Relaxed structures: CuGe2As3

In CuGe2As3, every As atom was replaced by P, Sb or Bi. Each began in the structure of CuGe2As3, and the atoms and the lattice relaxed within its symmetry.

CuGe2As3 (Imm2), relaxed in vdW-DF2 (VASP):
{"group": "Imm2", "cell": {"a": 4.163, "b": 12.429, "c": 5.912}, "sites": [["As", "2b", 0, 0.5, 0.7186], ["As", "4d", 0, 0.1586, 0.7446], ["Cu", "2a", 0, 0, 0.0035], ["Ge", "4d", 0, 0.3352, 0.9763]]}

CuGe2As3 (Imm2), relaxed in LDA (SIESTA):
{"group": "Imm2", "cell": {"a": 3.972, "b": 11.817, "c": 5.599}, "sites": [["As", "2b", 0, 0.5, 0.2858], ["As", "4d", 0, 0.1583, 0.253], ["Cu", "2a", 0, 0, 0.9989], ["Ge", "4d", 0, 0.3362, 0.0226]]}

CuGe2P3 (Imm2), relaxed in LDA (SIESTA):
{"group": "Imm2", "cell": {"a": 3.776, "b": 11.261, "c": 5.33}, "sites": [["Cu", "2a", 0, 0, 0.9955], ["Ge", "4d", 0, 0.3373, 0.9786], ["P", "2b", 0, 0.5, 0.7158], ["P", "4d", 0, 0.1597, 0.7477]]}

CuGe2Sb3 (Imm2), relaxed in PBEsol (our DFT code):
{"group": "Imm2", "cell": {"a": 4.274, "b": 12.77, "c": 6.02}, "sites": [["Cu", "2a", 0, 0, 0.9995], ["Ge", "4d", 0, 0.335, 0.0224], ["Sb", "2b", 0, 0.5, 0.2888], ["Sb", "4d", 0, 0.1565, 0.2514]]}

CuGe2Sb3 (Imm2), relaxed in HSE06 (our DFT code):
{"group": "Imm2", "cell": {"a": 4.293, "b": 12.813, "c": 6.064}, "sites": [["Cu", "2a", 0, 0, 0.9994], ["Ge", "4d", 0, 0.3351, 0.0224], ["Sb", "2b", 0, 0.5, 0.2834], ["Sb", "4d", 0, 0.1588, 0.2542]]}

CuGe2Sb3 (Imm2), relaxed in LDA (SIESTA):
{"group": "Imm2", "cell": {"a": 4.276, "b": 12.763, "c": 6.01}, "sites": [["Cu", "2a", 0, 0, 0.9985], ["Ge", "4d", 0, 0.3352, 0.0225], ["Sb", "2b", 0, 0.5, 0.2895], ["Sb", "4d", 0, 0.1564, 0.2515]]}

CuGe2Bi3 (Imm2), relaxed in PBEsol (our DFT code):
{"group": "Imm2", "cell": {"a": 4.445, "b": 13.163, "c": 6.234}, "sites": [["Bi", "2b", 0, 0.5, 0.7125], ["Bi", "4d", 0, 0.1538, 0.7451], ["Cu", "2a", 0, 0, 0.0088], ["Ge", "4d", 0, 0.3327, 0.9763]]}

CuGe2Bi3 (Imm2), relaxed in vdW-DF2 (VASP):
{"group": "Imm2", "cell": {"a": 4.633, "b": 13.854, "c": 6.64}, "sites": [["Bi", "2b", 0, 0.5, 0.2801], ["Bi", "4d", 0, 0.1542, 0.2581], ["Cu", "2a", 0, 0, 0.9908], ["Ge", "4d", 0, 0.3314, 0.0245]]}

CuGe2Bi3 (Imm2), relaxed in HSE06 (our DFT code):
{"group": "Imm2", "cell": {"a": 4.442, "b": 13.255, "c": 6.298}, "sites": [["Bi", "2b", 0, 0.5, 0.2816], ["Bi", "4d", 0, 0.1566, 0.2564], ["Cu", "2a", 0, 0, 0.9923], ["Ge", "4d", 0, 0.3332, 0.0247]]}

CuGe2Bi3 (Imm2), relaxed in LDA (SIESTA):
{"group": "Imm2", "cell": {"a": 4.439, "b": 13.151, "c": 6.222}, "sites": [["Bi", "2b", 0, 0.5, 0.2879], ["Bi", "4d", 0, 0.154, 0.2548], ["Cu", "2a", 0, 0, 0.9913], ["Ge", "4d", 0, 0.333, 0.0236]]}

CuGe2P3 (Imm2), held on the lattice of CuGe2As3, relaxed in r2SCAN (our DFT code):
{"group": "Imm2", "cell": {"a": 3.969, "b": 11.835, "c": 5.622}, "sites": [["Cu", "2a", 0, 0, 0.0026], ["Ge", "4d", 0, 0.337, 0.0227], ["P", "2b", 0, 0.5, 0.276], ["P", "4d", 0, 0.1618, 0.256]]}

CuGe2P3 (Imm2), held on the lattice of CuGe2As3, relaxed in PBEsol (our DFT code):
{"group": "Imm2", "cell": {"a": 3.962, "b": 11.817, "c": 5.604}, "sites": [["Cu", "2a", 0, 0, 0.0028], ["Ge", "4d", 0, 0.337, 0.0225], ["P", "2b", 0, 0.5, 0.2806], ["P", "4d", 0, 0.1603, 0.2538]]}

CuGe2P3 (Imm2), held on the lattice of CuGe2As3, relaxed in HSE06 (our DFT code):
{"group": "Imm2", "cell": {"a": 3.971, "b": 11.856, "c": 5.64}, "sites": [["Cu", "2a", 0, 0, 0.0008], ["Ge", "4d", 0, 0.3368, 0.0234], ["P", "2b", 0, 0.5, 0.2683], ["P", "4d", 0, 0.1647, 0.26]]}

CuGe2P3 (Imm2), held on the lattice of CuGe2As3, relaxed in LDA (SIESTA):
{"group": "Imm2", "cell": {"a": 3.972, "b": 11.817, "c": 5.598}, "sites": [["Cu", "2a", 0, 0, 0.0016], ["Ge", "4d", 0, 0.3372, 0.0225], ["P", "2b", 0, 0.5, 0.2831], ["P", "4d", 0, 0.1598, 0.2531]]}
